Relaxed structures: ZnCd3Se4

In ZnCd3Se4, one Zn atom in 4 was replaced by V, In or Hg. All runs used one cell of 32 atoms, in which the atoms and the lattice relaxed.

V substituting for Zn in ZnCd3Se4 (P-43m), 1 in 4, spin-polarized, relaxed in r2SCAN (VASP):
{"group": "I-43m", "cell": {"a": 12.075}, "sites": [["Cd", "24g", 0.0001, 0.2514, 0.2514], ["Se", "8c", 0.1203, 0.1203, 0.1203], ["Se", "24g", 0.1181, 0.1181, 0.6194], ["V", "2a", 0, 0, 0], ["Zn", "6b", 0, 0, 0.5]]}

V substituting for Zn in ZnCd3Se4 (P-43m), 1 in 4, spin-polarized, relaxed in PBEsol (VASP):
{"group": "I-43m", "cell": {"a": 11.982}, "sites": [["Cd", "24g", 0.0002, 0.251, 0.251], ["Se", "8c", 0.1189, 0.1189, 0.1189], ["Se", "24g", 0.1185, 0.1185, 0.6195], ["V", "2a", 0, 0, 0], ["Zn", "6b", 0, 0, 0.5]]}

In substituting for Zn in ZnCd3Se4 (P-43m), 1 in 4, relaxed in r2SCAN (VASP):
{"group": "I-43m", "cell": {"a": 12.147}, "sites": [["Cd", "24g", 0.0018, 0.254, 0.746], ["In", "2a", 0, 0, 0], ["Se", "8c", 0.1268, 0.1268, 0.1268], ["Se", "24g", 0.1174, 0.1174, 0.6195], ["Zn", "6b", 0, 0, 0.5]]}

Hg substituting for Zn in ZnCd3Se4 (P-43m), 1 in 4, relaxed in r2SCAN (VASP):
{"group": "I-43m", "cell": {"a": 12.108}, "sites": [["Cd", "24g", 0.0007, 0.2529, 0.7471], ["Hg", "2a", 0, 0, 0], ["Se", "8c", 0.1278, 0.1278, 0.1278], ["Se", "24g", 0.1175, 0.1175, 0.6194], ["Zn", "6b", 0, 0, 0.5]]}

Hg substituting for Zn in ZnCd3Se4 (P-43m), 1 in 4, relaxed in PBEsol (VASP):
{"group": "I-43m", "cell": {"a": 12.021}, "sites": [["Cd", "24g", 0.0005, 0.2529, 0.7471], ["Hg", "2a", 0, 0, 0], ["Se", "8c", 0.1276, 0.1276, 0.1276], ["Se", "24g", 0.1177, 0.1177, 0.6197], ["Zn", "6b", 0, 0, 0.5]]}
